Relaxed structures: SrMg2As2

One point defect at a time was put into strained SrMg2As2: As vacancy; Sr interstitial. The perfect cell has 30 atoms. Its lattice was held, and the atoms relaxed.

A neutral As vacancy in SrMg2As2 (P-3m1), under -3% of biaxial strain in the (0001) plane (on the ordered crystal's own axes), 30-atom cell, spin-polarized, relaxed in PBE (VASP):
{"group": "P31m", "cell": {"a": 7.467, "c": 15.143}, "sites": [["As", "1a", 0, 0, 0.3685], ["As", "2b", "1/3", "2/3", 0.3683], ["As", "2b", "1/3", "2/3", 0.8679], ["As", "3c", 0, 0.3322, 0.1297], ["As", "3c", 0, 0.3339, 0.6313], ["Mg", "1a", 0, 0, 0.1865], ["Mg", "1a", 0, 0, 0.6801], ["Mg", "2b", "1/3", "2/3", 0.1867], ["Mg", "2b", "1/3", "2/3", 0.6899], ["Mg", "3c", 0, 0.3066, 0.8152], ["Mg", "3c", 0, 0.333, 0.3129], ["Sr", "3c", 0, 0.6575, 0.0006], ["Sr", "3c", 0, 0.6663, 0.5003]]}

A neutral Sr interstitial in SrMg2As2 (P-3m1), under -3% of biaxial strain in the (0001) plane (on the ordered crystal's own axes), 30-atom cell, relaxed in PBE (VASP):
{"group": "P-31m", "cell": {"a": 7.467, "c": 15.143}, "sites": [["As", "6k", 0, 0.3181, 0.6205], ["As", "6k", 0, 0.3341, 0.1182], ["Mg", "6k", 0, 0.3335, 0.9373], ["Mg", "6k", 0, 0.3651, 0.428], ["Sr", "1b", 0, 0, 0.5], ["Sr", "2e", 0, 0, 0.2421], ["Sr", "4h", "1/3", "2/3", 0.2455]]}
